Relaxed structures: WSiC2

One point defect at a time was put into WSiC2: Si-on-C antisite (next to 3 Si and 1 W); C vacancy (next to 1 Si and 3 W); W vacancy (site 2 of 2). The perfect cell has 32 atoms. Its lattice was held, and the atoms relaxed.

A neutral Si-on-C antisite (next to 3 Si and 1 W) in WSiC2 (P3m1), 32-atom cell, relaxed in PBEsol (GPAW):
{"group": "P3m1", "cell": {"a": 6.187, "c": 11.077}, "sites": [["C", "1b", "1/3", "2/3", 0.2681], ["C", "1c", "2/3", "1/3", 0.0202], ["C", "1c", "2/3", "1/3", 0.502], ["C", "3d", 0.1689, 0.3378, 0.4975], ["C", "3d", 0.1875, 0.375, 0.0023], ["C", "3d", 0.3285, 0.1643, 0.2791], ["C", "3d", 0.5017, 0.0034, 0.7291], ["Si", "1a", 0, 0, 0.7658], ["Si", "1b", "1/3", "2/3", 0.4352], ["Si", "1c", "2/3", "1/3", 0.6735], ["Si", "3d", 0.1805, 0.361, 0.6657], ["Si", "3d", 0.334, 0.167, 0.4473], ["W", "1a", 0, 0, 0.982], ["W", "1c", "2/3", "1/3", 0.1977], ["W", "3d", 0.1626, 0.3253, 0.1826], ["W", "3d", 0.5093, 0.0186, 0.9175]]}

A neutral C vacancy (next to 1 Si and 3 W) in WSiC2 (P3m1), 32-atom cell, relaxed in PBEsol (GPAW):
{"group": "P3m1", "cell": {"a": 6.187, "c": 11.077}, "sites": [["C", "1b", "1/3", "2/3", 0.0042], ["C", "1b", "1/3", "2/3", 0.5013], ["C", "1c", "2/3", "1/3", 0.7278], ["C", "3d", 0.1664, 0.3329, 0.7332], ["C", "3d", 0.3318, 0.1659, 0.4989], ["C", "3d", 0.3489, 0.1744, 0.0163], ["C", "3d", 0.505, 0.01, 0.2727], ["Si", "1a", 0, 0, 0.4397], ["Si", "1b", "1/3", "2/3", 0.6772], ["Si", "3d", 0.0001, 0.5, 0.4448], ["Si", "3d", 0.3319, 0.1659, 0.6762], ["W", "1b", "1/3", "2/3", 0.1862], ["W", "1c", "2/3", "1/3", 0.9188], ["W", "3d", 0.1605, 0.3209, 0.9251], ["W", "3d", 0.2944, 0.1472, 0.1915]]}

A neutral W vacancy (site 2 of 2) in WSiC2 (P3m1), 32-atom cell, relaxed in PBEsol (GPAW):
{"group": "P3m1", "cell": {"a": 6.187, "c": 11.077}, "sites": [["C", "1a", 0, 0, 0.4978], ["C", "1a", 0, 0, 0.9928], ["C", "1b", "1/3", "2/3", 0.7327], ["C", "1c", "2/3", "1/3", 0.2793], ["C", "3d", 0.0011, 0.5006, 0.503], ["C", "3d", 0.0013, 0.5006, 0.0119], ["C", "3d", 0.1769, 0.3539, 0.2727], ["C", "3d", 0.3326, 0.1663, 0.7321], ["Si", "1a", 0, 0, 0.674], ["Si", "1c", "2/3", "1/3", 0.4515], ["Si", "3d", 0.0003, 0.5001, 0.677], ["Si", "3d", 0.1675, 0.3349, 0.4438], ["W", "1b", "1/3", "2/3", 0.92], ["W", "3d", 0.3356, 0.1678, 0.9235], ["W", "3d", 0.5008, 0.0017, 0.1934]]}
